Computed properties of GeBi2Te4 (I-4m2)

The starting structure is that of GeSb2Te4 (I-4m2), with Sb replaced by Bi.

Structure relaxed by PBE in the program GPAW. Relaxed separately: the machine-learned potential PET-MAD-S 1.6.

Computing times, on virtual CPUs of a shared server
Method | k-points | One run
PBE (GPAW) | 8×8×8 | 2.7 min on 4 CPUs
PET-MAD-S 1.6 | n/a | under 1 s on 1 CPU
One run is the wall time to compute the 7-atom cell from scratch, at fixed geometry with those k-points, plus any analysis of its bands, orbitals and charges, which differs between methods.

A machine-learned potential finds that this structure, once disturbed, distorts and gains at least 31 meV per atom.

The crystal is tetragonal (I-4m2). Its primitive cell in fractional coordinates:
a, b, c = 7.554, 7.554, 7.554 Å; α, β, γ = 131.28°, 131.28°, 71.36°
Ge 0 0 0
Te 0.5066 0.0066 0.5
Te 0.2425 0.2425 0
Te 0.9934 0.4934 0.5
Te 0.7575 0.7575 0
Bi 0.5 0.5 0
Bi 0.25 0.75 0.5

Ge has 6 Te at 2.98 to 3.12 Å; Bi has 6 Te at 3.12 to 3.16 Å.

At 0 K, local-orbital LDA in the program CP2K finds it unstable, with imaginary vibration at the zone centre (down to 85i cm⁻¹).

Formation energy (eV/atom): PBE gives −0.059, PET-MAD-S 1.6 gives −0.066
Volume per atom (Å³): PBE gives 34.03, PET-MAD-S 1.6 gives 33.69
Highest TO phonon at Γ (cm⁻¹): PET-MAD-S 1.6 gives 111

It has no band gap in PBE.

A sample of this composition has been made, with a cell that fits R-3m (Nabiyev et al., 2024).